Relaxed structures: Cd3ZnTe4

One point defect at a time was put into Cd3ZnTe4: Zn vacancy; Cd-on-Zn antisite. The perfect cell has 32 atoms. Its lattice was held, and the atoms relaxed.

A neutral Zn vacancy in Cd3ZnTe4 (P3m1), 32-atom cell, relaxed in PBE (VASP):
{"group": "P3m1", "cell": {"a": 9.186, "c": 15.14}, "sites": [["Cd", "1a", 0, 0, 0.5109], ["Cd", "1a", 0, 0, 0.9874], ["Cd", "1c", "2/3", "1/3", 0.2436], ["Cd", "3d", 0.0048, 0.5024, 0.9867], ["Cd", "3d", 0.166, 0.332, 0.2495], ["Cd", "3d", 0.5091, 0.0183, 0.5067], ["Te", "1a", 0, 0, 0.3198], ["Te", "1a", 0, 0, 0.7992], ["Te", "1c", "2/3", "1/3", 0.0556], ["Te", "1c", "2/3", "1/3", 0.5935], ["Te", "3d", 0.0041, 0.502, 0.8008], ["Te", "3d", 0.1661, 0.3323, 0.0604], ["Te", "3d", 0.1688, 0.3375, 0.5723], ["Te", "3d", 0.5011, 0.0022, 0.3168], ["Zn", "3d", 0.1714, 0.3428, 0.7512]]}

A neutral Cd-on-Zn antisite in Cd3ZnTe4 (P3m1), 32-atom cell, relaxed in PBE (VASP):
{"group": "P3m1", "cell": {"a": 9.186, "c": 15.14}, "sites": [["Cd", "1a", 0, 0, 0.5064], ["Cd", "1a", 0, 0, 0.9896], ["Cd", "1c", "2/3", "1/3", 0.2482], ["Cd", "1c", "2/3", "1/3", 0.7516], ["Cd", "3d", 0.0026, 0.5013, 0.9946], ["Cd", "3d", 0.0029, 0.5015, 0.5031], ["Cd", "3d", 0.1659, 0.3319, 0.2491], ["Te", "1a", 0, 0, 0.318], ["Te", "1a", 0, 0, 0.801], ["Te", "1c", "2/3", "1/3", 0.0592], ["Te", "1c", "2/3", "1/3", 0.5637], ["Te", "3d", 0.0005, 0.5003, 0.3149], ["Te", "3d", 0.0136, 0.5068, 0.806], ["Te", "3d", 0.1653, 0.3307, 0.0609], ["Te", "3d", 0.167, 0.3339, 0.573], ["Zn", "3d", 0.1672, 0.3345, 0.7502]]}
